Relaxed structures: InBi

The amount of P in InBi was varied, by putting it in place of one Bi atom in cells of 32, 16 and 8 atoms. In each cell the atoms and the lattice relaxed.

InBi (P4/nmm), relaxed in mBEEF (VASP) (doubtful: it relaxed to a cell whose proportions differ from the given one's by over 8%):
{"group": "P4/nmm", "origin": 2, "cell": {"a": 4.788, "c": 5.433}, "sites": [["Bi", "2c", 0.25, 0.25, 0.6429], ["In", "2a", 0.25, 0.75, 0]]}

InBi (P4/nmm), relaxed in MS-PBEl (VASP):
{"group": "P4/nmm", "origin": 2, "cell": {"a": 4.912, "c": 4.996}, "sites": [["Bi", "2c", 0.25, 0.25, 0.6096], ["In", "2a", 0.25, 0.75, 0]]}

InBi (P4/nmm), relaxed in HISS (our DFT code) (doubtful: it relaxed to a cell whose proportions differ from the given one's by over 8%):
{"group": "P4/nmm", "origin": 2, "cell": {"a": 4.805, "c": 5.369}, "sites": [["Bi", "2c", 0.25, 0.25, 0.6475], ["In", "2a", 0.25, 0.75, 0]]}

InBi (P4/nmm), relaxed in LDA (CP2K):
{"group": "P4/nmm", "origin": 2, "cell": {"a": 4.839, "c": 4.938}, "sites": [["Bi", "2c", 0.25, 0.25, 0.6168], ["In", "2a", 0.25, 0.75, 0]]}

P substituting for Bi in InBi (P4/nmm), 6.25% P, relaxed in PBEsol (our DFT code):
{"group": "I4mm", "cell": {"a": 9.731, "c": 19.522}, "sites": [["Bi", "2a", 0, 0, 0.3506], ["Bi", "2a", 0, 0, 0.5988], ["Bi", "2a", 0, 0, 0.8467], ["Bi", "4b", 0, 0.5, 0.0991], ["Bi", "4b", 0, 0.5, 0.35], ["Bi", "8c", 0.2461, 0.2461, 0.9026], ["Bi", "8c", 0.2472, 0.2472, 0.1508], ["In", "8d", 0, 0.2402, 0.0053], ["In", "8d", 0, 0.2481, 0.2508], ["In", "8d", 0, 0.2507, 0.4995], ["In", "8d", 0, 0.2512, 0.7481], ["P", "2a", 0, 0, 0.0774]]}

P substituting for Bi in InBi (P4/nmm), 6.25% P, relaxed in r2SCAN (our DFT code) (doubtful: it relaxed to a cell whose proportions differ from the given one's by over 8%):
{"group": "I4mm", "cell": {"a": 9.64, "c": 21.495}, "sites": [["Bi", "2a", 0, 0, 0.3411], ["Bi", "2a", 0, 0, 0.5895], ["Bi", "2a", 0, 0, 0.8367], ["Bi", "4b", 0, 0.5, 0.0894], ["Bi", "4b", 0, 0.5, 0.3394], ["Bi", "8c", 0.2467, 0.2467, 0.1609], ["Bi", "8c", 0.248, 0.248, 0.9127], ["In", "8d", 0, 0.242, 0.0036], ["In", "8d", 0, 0.2484, 0.2511], ["In", "8d", 0, 0.2505, 0.5003], ["In", "8d", 0, 0.2507, 0.7481], ["P", "2a", 0, 0, 0.0684]]}

P substituting for Bi in InBi (P4/nmm), 6.25% P, relaxed in HSE06 (our DFT code):
{"group": "I4mm", "cell": {"a": 9.695, "c": 20.643}, "sites": [["Bi", "2a", 0, 0, 0.345], ["Bi", "2a", 0, 0, 0.5928], ["Bi", "2a", 0, 0, 0.8403], ["Bi", "4b", 0, 0.5, 0.093], ["Bi", "4b", 0, 0.5, 0.3436], ["Bi", "8c", 0.2469, 0.2469, 0.1574], ["Bi", "8c", 0.2473, 0.2473, 0.9088], ["In", "8d", 0, 0.2412, 0.0039], ["In", "8d", 0, 0.2483, 0.2513], ["In", "8d", 0, 0.2508, 0.4999], ["In", "8d", 0, 0.2508, 0.7482], ["P", "2a", 0, 0, 0.071]]}

P substituting for Bi in InBi (P4/nmm), 6.25% P, relaxed in LDA (CP2K):
{"group": "I4mm", "cell": {"a": 9.599, "c": 19.854}, "sites": [["Bi", "2a", 0, 0, 0.3477], ["Bi", "2a", 0, 0, 0.5946], ["Bi", "2a", 0, 0, 0.8425], ["Bi", "4b", 0, 0.5, 0.0953], ["Bi", "4b", 0, 0.5, 0.3458], ["Bi", "8c", 0.2461, 0.2461, 0.1545], ["Bi", "8c", 0.2463, 0.2463, 0.9064], ["In", "8d", 0, 0.2404, 0.0051], ["In", "8d", 0, 0.2478, 0.2512], ["In", "8d", 0, 0.2509, 0.4994], ["In", "8d", 0, 0.2511, 0.7476], ["P", "2a", 0, 0, 0.0761]]}

P substituting for Bi in InBi (P4/nmm), 12.5% P, relaxed in PBEsol (our DFT code):
{"group": "I4mm", "cell": {"a": 9.71, "c": 9.658}, "sites": [["Bi", "2a", 0, 0, 0.699], ["Bi", "4b", 0, 0.5, 0.2015], ["Bi", "8c", 0.2444, 0.2444, 0.803], ["In", "8d", 0, 0.2406, 0.013], ["In", "8d", 0, 0.2506, 0.4942], ["P", "2a", 0, 0, 0.1573]]}

P substituting for Bi in InBi (P4/nmm), 12.5% P, relaxed in r2SCAN (our DFT code) (doubtful: it relaxed to a cell whose proportions differ from the given one's by over 8%):
{"group": "I4mm", "cell": {"a": 9.621, "c": 10.627}, "sites": [["Bi", "2a", 0, 0, 0.6847], ["Bi", "4b", 0, 0.5, 0.182], ["Bi", "8c", 0.2498, 0.2498, 0.3229], ["In", "8d", 0, 0.2424, 0.0048], ["In", "8d", 0, 0.2496, 0.5013], ["P", "2a", 0, 0, 0.1352]]}

P substituting for Bi in InBi (P4/nmm), 12.5% P, relaxed in HSE06 (our DFT code):
{"group": "I4mm", "cell": {"a": 9.7, "c": 10.142}, "sites": [["Bi", "2a", 0, 0, 0.6902], ["Bi", "4b", 0, 0.5, 0.1905], ["Bi", "8c", 0.2473, 0.2473, 0.8148], ["In", "8d", 0, 0.2413, 0.0082], ["In", "8d", 0, 0.2506, 0.4983], ["P", "2a", 0, 0, 0.1434]]}

P substituting for Bi in InBi (P4/nmm), 12.5% P, relaxed in LDA (CP2K):
{"group": "I4mm", "cell": {"a": 9.623, "c": 9.699}, "sites": [["Bi", "2a", 0, 0, 0.6937], ["Bi", "4b", 0, 0.5, 0.1957], ["Bi", "8c", 0.2457, 0.2457, 0.8081], ["In", "8d", 0, 0.2404, 0.0117], ["In", "8d", 0, 0.2506, 0.495], ["P", "2a", 0, 0, 0.1556]]}

P substituting for Bi in InBi (P4/nmm), 25% P, relaxed in PBEsol (our DFT code):
{"group": "I4mm", "cell": {"a": 6.746, "c": 9.775}, "sites": [["Bi", "2a", 0, 0, 0.9484], ["Bi", "4b", 0, 0.5, 0.0584], ["In", "8c", 0.2434, 0.2434, 0.2571], ["P", "2a", 0, 0, 0.4065]]}

P substituting for Bi in InBi (P4/nmm), 25% P, relaxed in r2SCAN (our DFT code) (doubtful: it relaxed to a cell whose proportions differ from the given one's by over 8%):
{"group": "I4mm", "cell": {"a": 6.696, "c": 10.768}, "sites": [["Bi", "2a", 0, 0, 0.9326], ["Bi", "4b", 0, 0.5, 0.0773], ["In", "8c", 0.2449, 0.2449, 0.2561], ["P", "2a", 0, 0, 0.3886]]}

P substituting for Bi in InBi (P4/nmm), 25% P, relaxed in MS-PBEl (VASP):
{"group": "I4mm", "cell": {"a": 6.742, "c": 10.228}, "sites": [["Bi", "2a", 0, 0, 0.9458], ["Bi", "4b", 0, 0.5, 0.0658], ["In", "8c", 0.2465, 0.2465, 0.2566], ["P", "2a", 0, 0, 0.3962]]}

P substituting for Bi in InBi (P4/nmm), 25% P, relaxed in HSE06 (our DFT code):
{"group": "I4mm", "cell": {"a": 6.724, "c": 10.391}, "sites": [["Bi", "2a", 0, 0, 0.938], ["Bi", "4b", 0, 0.5, 0.0716], ["In", "8c", 0.2443, 0.2443, 0.2563], ["P", "2a", 0, 0, 0.3935]]}

P substituting for Bi in InBi (P4/nmm), 25% P, relaxed in LDA (CP2K):
{"group": "I4mm", "cell": {"a": 6.69, "c": 9.815}, "sites": [["Bi", "2a", 0, 0, 0.9429], ["Bi", "4b", 0, 0.5, 0.0632], ["In", "8c", 0.2433, 0.2433, 0.2567], ["P", "2a", 0, 0, 0.4041]]}
